Relaxed structures: MgCu4Sn

Hydrostatic pressure was applied to MgCu4Sn. The atoms and the lattice relaxed at each pressure.

MgCu4Sn (F-43m), at 4 GPa, relaxed in PBE (GPAW):
{"group": "F-43m", "cell": {"a": 7.009}, "sites": [["Cu", "16e", 0.1245, 0.1245, 0.3755], ["Mg", "4d", 0.25, 0.25, 0.75], ["Sn", "4a", 0, 0, 0]]}

MgCu4Sn (F-43m), at 8 GPa, relaxed in PBE (GPAW):
{"group": "F-43m", "cell": {"a": 6.936}, "sites": [["Cu", "16e", 0.1245, 0.1245, 0.6245], ["Mg", "4c", 0.25, 0.25, 0.25], ["Sn", "4a", 0, 0, 0]]}

MgCu4Sn (F-43m), at 16 GPa, relaxed in PBE (GPAW):
{"group": "F-43m", "cell": {"a": 6.818}, "sites": [["Cu", "16e", 0.1246, 0.1246, 0.6246], ["Mg", "4c", 0.25, 0.25, 0.25], ["Sn", "4a", 0, 0, 0]]}
